Relaxed structures: Y2Ni2In

In Y2Ni2In, every Ni atom was replaced by Co or Pt. Each began in the structure of Y2Ni2In, and the atoms and the lattice relaxed within its symmetry.

Y2Ni2In (Immm), relaxed in BEEF-vdW (VASP):
{"group": "Immm", "cell": {"a": 4.346, "b": 5.757, "c": 8.187}, "sites": [["In", "2b", 0, 0.5, 0.5], ["Ni", "4g", 0, 0.2925, 0], ["Y", "4i", 0, 0, 0.2937]]}

Y2Co2In (Immm), spin-polarized, relaxed in PBEsol (VASP):
{"group": "Immm", "cell": {"a": 4.198, "b": 5.522, "c": 8.217}, "sites": [["Co", "4g", 0, 0.3012, 0], ["In", "2b", 0, 0.5, 0.5], ["Y", "4i", 0, 0, 0.2926]]}

Y2Co2In (Immm), spin-polarized, relaxed in BEEF-vdW (VASP):
{"group": "Immm", "cell": {"a": 4.319, "b": 5.643, "c": 8.276}, "sites": [["Co", "4g", 0, 0.2997, 0], ["In", "2b", 0, 0.5, 0.5], ["Y", "4i", 0, 0, 0.2923]]}

Y2Pt2In (Immm), relaxed in PBEsol (VASP):
{"group": "Immm", "cell": {"a": 4.531, "b": 5.752, "c": 8.199}, "sites": [["In", "2b", 0, 0.5, 0.5], ["Pt", "4g", 0, 0.2712, 0], ["Y", "4i", 0, 0, 0.2986]]}

Y2Pt2In (Immm), relaxed in BEEF-vdW (VASP):
{"group": "Immm", "cell": {"a": 4.606, "b": 5.924, "c": 8.266}, "sites": [["In", "2b", 0, 0.5, 0.5], ["Pt", "4g", 0, 0.2743, 0], ["Y", "4i", 0, 0, 0.2972]]}

Y2Pt2In (Immm), held on the lattice of Y2Ni2In, relaxed in r2SCAN (VASP):
{"group": "Immm", "cell": {"a": 4.322, "b": 5.639, "c": 8.186}, "sites": [["In", "2b", 0, 0.5, 0.5], ["Pt", "4g", 0, 0.2716, 0], ["Y", "4i", 0, 0, 0.2991]]}

Y2Pt2In (Immm), held on the lattice of Y2Ni2In, relaxed in PBEsol (VASP):
{"group": "Immm", "cell": {"a": 4.271, "b": 5.594, "c": 8.093}, "sites": [["In", "2b", 0, 0.5, 0.5], ["Pt", "4g", 0, 0.2715, 0], ["Y", "4i", 0, 0, 0.2995]]}

Y2Pt2In (Immm), held on the lattice of Y2Ni2In, relaxed in BEEF-vdW (VASP):
{"group": "Immm", "cell": {"a": 4.347, "b": 5.757, "c": 8.187}, "sites": [["In", "2b", 0, 0.5, 0.5], ["Pt", "4g", 0, 0.2739, 0], ["Y", "4i", 0, 0, 0.2984]]}
